Computed properties of KCdSbBrF5 (P1)

This crystal was derived from KCdSbCl6 (P312) by replacing 16.7% of the Cl by Br in an ordered pattern, then replacing Cl by F.

We optimised the atoms and lattice with plane-wave PBEsol in our DFT code. For comparison we relaxed it with the hybrid HSE06 (VASP).

Computing times, on virtual CPUs of a shared AMD EPYC server
Method | k-points | One run
PBEsol (our DFT code) | 5×5×4 | 85 s on 1 CPU
HSE06 (VASP) | 3×3×3 | not given
One run is the wall time to compute the 9-atom cell from scratch, at fixed geometry with those k-points, plus any analysis of its bands, orbitals and charges, which differs between methods. Semilocal runs correct the energies, forces and stresses of HSE06 (VASP) for a coarse k-mesh, and a single run's time leaves them out.

The cell's proportions changed by 30% as it relaxed. Spin-orbit coupling is left out of the properties listed below, though the crystal holds Sb. The formation energy's elemental references include the Br2 molecule. The HSE06 k-mesh is coarse, which can put its gap about 0.05 eV off.

data_KCdSbBrF5
_symmetry_space_group_name_H-M 'P1'
_symmetry_Int_Tables_number 1
_cell_length_a 5.906
_cell_length_b 6.064
_cell_length_c 6.282
_cell_angle_alpha 76.1
_cell_angle_beta 86.22
_cell_angle_gamma 65.65
loop_
_atom_site_label
_atom_site_fract_x
_atom_site_fract_y
_atom_site_fract_z
Br1 0.4026 0.0605 0.1836
F1 0.5733 0.4309 0.365
F2 0.0552 0.63 0.3403
F3 0.9484 0.3847 0.7245
F4 0.3489 0.5854 0.7023
F5 0.6748 0.9626 0.6846
K1 0.0093 0.9164 0.9439
Cd1 0.6669 0.6975 0.5044
Sb1 0.3206 0.332 0.5514

Band gap (eV): PBEsol gives 3.64, HSE06 gives 4.98
Formation energy (eV/atom): PBEsol gives −2.147, HSE06 gives −2.233
Volume per atom (Å³): PBEsol gives 22.09, HSE06 gives 23.26
Mean static permittivity: PBEsol gives 9.1
Bulk modulus (GPa): PBEsol gives 15

In PBEsol the gap is indirect; the valence edge is mainly F p, Br p and Sb s; the conduction edge is mainly Sb p and Cd s. r2SCAN in our DFT code has no result, as its relaxation didn't settle in 14 steps. The hybrid HISS in our DFT code has no result, as it relaxes the crystal to another structure.

At 0 K, PBEsol finds no imaginary vibration at the zone centre.